Relaxed structures: Ba2AgAu4Sb3

In Ba2AgAu4Sb3, every Sb atom was replaced by As or Bi. Each began in the structure of Ba2AgAu4Sb3, and the atoms and the lattice relaxed within its symmetry.

Ba2AgAu4Sb3 (P-4m2), relaxed in PBEsol+D3(BJ) (GPAW):
{"group": "P-4m2", "cell": {"a": 4.679, "c": 11.009}, "sites": [["Ag", "1a", 0, 0, 0], ["Au", "1c", 0.5, 0.5, 0.5], ["Au", "1d", 0, 0, 0.5], ["Au", "2g", 0, 0.5, 0.8725], ["Ba", "2g", 0, 0.5, 0.2511], ["Sb", "1b", 0.5, 0.5, 0], ["Sb", "2g", 0, 0.5, 0.6323]]}

Ba2AgAu4Sb3 (P-4m2), relaxed in rev-vdW-DF2 (CP2K):
{"group": "P-4m2", "cell": {"a": 4.899, "c": 11.128}, "sites": [["Ag", "1a", 0, 0, 0], ["Au", "1c", 0.5, 0.5, 0.5], ["Au", "1d", 0, 0, 0.5], ["Au", "2g", 0, 0.5, 0.8766], ["Ba", "2g", 0, 0.5, 0.2553], ["Sb", "1b", 0.5, 0.5, 0], ["Sb", "2g", 0, 0.5, 0.6306]]}

Ba2AgAu4As3 (P-4m2), relaxed in PBEsol (our DFT code):
{"group": "P-4m2", "cell": {"a": 4.602, "c": 10.64}, "sites": [["Ag", "1a", 0, 0, 0], ["As", "1b", 0.5, 0.5, 0], ["As", "2g", 0, 0.5, 0.6298], ["Au", "1c", 0.5, 0.5, 0.5], ["Au", "1d", 0, 0, 0.5], ["Au", "2g", 0, 0.5, 0.8684], ["Ba", "2g", 0, 0.5, 0.2524]]}

Ba2AgAu4As3 (P-4m2), relaxed in PBEsol+D3(BJ) (GPAW):
{"group": "P-4m2", "cell": {"a": 4.537, "c": 10.607}, "sites": [["Ag", "1a", 0, 0, 0], ["As", "1b", 0.5, 0.5, 0], ["As", "2g", 0, 0.5, 0.6306], ["Au", "1c", 0.5, 0.5, 0.5], ["Au", "1d", 0, 0, 0.5], ["Au", "2g", 0, 0.5, 0.8673], ["Ba", "2g", 0, 0.5, 0.2518]]}

Ba2AgAu4As3 (P-4m2), relaxed in HSE06 (our DFT code):
{"group": "P-4m2", "cell": {"a": 4.633, "c": 10.859}, "sites": [["Ag", "1a", 0, 0, 0], ["As", "1b", 0.5, 0.5, 0], ["As", "2g", 0, 0.5, 0.6308], ["Au", "1c", 0.5, 0.5, 0.5], ["Au", "1d", 0, 0, 0.5], ["Au", "2g", 0, 0.5, 0.8664], ["Ba", "2g", 0, 0.5, 0.2555]]}

Ba2AgAu4Bi3 (P-4m2), unstable to distortion according to a learned potential, relaxed in PBEsol (our DFT code):
{"group": "P-4m2", "cell": {"a": 4.912, "c": 11.162}, "sites": [["Ag", "1a", 0, 0, 0], ["Au", "1c", 0.5, 0.5, 0.5], ["Au", "1d", 0, 0, 0.5], ["Au", "2g", 0, 0.5, 0.879], ["Ba", "2g", 0, 0.5, 0.2541], ["Bi", "1b", 0.5, 0.5, 0], ["Bi", "2g", 0, 0.5, 0.6311]]}

Ba2AgAu4Bi3 (P-4m2), unstable to distortion according to a learned potential, relaxed in PBEsol+D3(BJ) (GPAW):
{"group": "P-4m2", "cell": {"a": 4.794, "c": 11.221}, "sites": [["Ag", "1a", 0, 0, 0], ["Au", "1c", 0.5, 0.5, 0.5], ["Au", "1d", 0, 0, 0.5], ["Au", "2g", 0, 0.5, 0.8758], ["Ba", "2g", 0, 0.5, 0.2509], ["Bi", "1b", 0.5, 0.5, 0], ["Bi", "2g", 0, 0.5, 0.6331]]}

Ba2AgAu4Bi3 (P-4m2), unstable to distortion according to a learned potential, relaxed in HSE06 (our DFT code):
{"group": "P-4m2", "cell": {"a": 4.913, "c": 11.525}, "sites": [["Ag", "1a", 0, 0, 0], ["Au", "1c", 0.5, 0.5, 0.5], ["Au", "1d", 0, 0, 0.5], ["Au", "2g", 0, 0.5, 0.8747], ["Ba", "2g", 0, 0.5, 0.2547], ["Bi", "1b", 0.5, 0.5, 0], ["Bi", "2g", 0, 0.5, 0.6324]]}

Ba2AgAu4Bi3 (P-4m2), unstable to distortion according to a learned potential, relaxed in rev-vdW-DF2 (CP2K):
{"group": "P-4m2", "cell": {"a": 5.038, "c": 11.288}, "sites": [["Ag", "1a", 0, 0, 0], ["Au", "1c", 0.5, 0.5, 0.5], ["Au", "1d", 0, 0, 0.5], ["Au", "2g", 0, 0.5, 0.8808], ["Ba", "2g", 0, 0.5, 0.2559], ["Bi", "1b", 0.5, 0.5, 0], ["Bi", "2g", 0, 0.5, 0.6309]]}

Ba2AgAu4As3 (P-4m2), held on the lattice of Ba2AgAu4Sb3, relaxed in r2SCAN (our DFT code):
{"group": "P-4m2", "cell": {"a": 4.85, "c": 11.07}, "sites": [["Ag", "1a", 0, 0, 0], ["As", "1b", 0.5, 0.5, 0], ["As", "2g", 0, 0.5, 0.6294], ["Au", "1c", 0.5, 0.5, 0.5], ["Au", "1d", 0, 0, 0.5], ["Au", "2g", 0, 0.5, 0.8711], ["Ba", "2g", 0, 0.5, 0.2577]]}

Ba2AgAu4As3 (P-4m2), held on the lattice of Ba2AgAu4Sb3, relaxed in PBEsol (our DFT code):
{"group": "P-4m2", "cell": {"a": 4.777, "c": 11.006}, "sites": [["Ag", "1a", 0, 0, 0], ["As", "1b", 0.5, 0.5, 0], ["As", "2g", 0, 0.5, 0.6287], ["Au", "1c", 0.5, 0.5, 0.5], ["Au", "1d", 0, 0, 0.5], ["Au", "2g", 0, 0.5, 0.8703], ["Ba", "2g", 0, 0.5, 0.2547]]}

Ba2AgAu4As3 (P-4m2), held on the lattice of Ba2AgAu4Sb3, relaxed in PBEsol+D3(BJ) (GPAW):
{"group": "P-4m2", "cell": {"a": 4.679, "c": 11.009}, "sites": [["Ag", "1a", 0, 0, 0], ["As", "1b", 0.5, 0.5, 0], ["As", "2g", 0, 0.5, 0.6298], ["Au", "1c", 0.5, 0.5, 0.5], ["Au", "1d", 0, 0, 0.5], ["Au", "2g", 0, 0.5, 0.8678], ["Ba", "2g", 0, 0.5, 0.2536]]}

Ba2AgAu4As3 (P-4m2), held on the lattice of Ba2AgAu4Sb3, relaxed in HSE06 (our DFT code):
{"group": "P-4m2", "cell": {"a": 4.795, "c": 11.288}, "sites": [["Ag", "1a", 0, 0, 0], ["As", "1b", 0.5, 0.5, 0], ["As", "2g", 0, 0.5, 0.6301], ["Au", "1c", 0.5, 0.5, 0.5], ["Au", "1d", 0, 0, 0.5], ["Au", "2g", 0, 0.5, 0.8665], ["Ba", "2g", 0, 0.5, 0.2602]]}
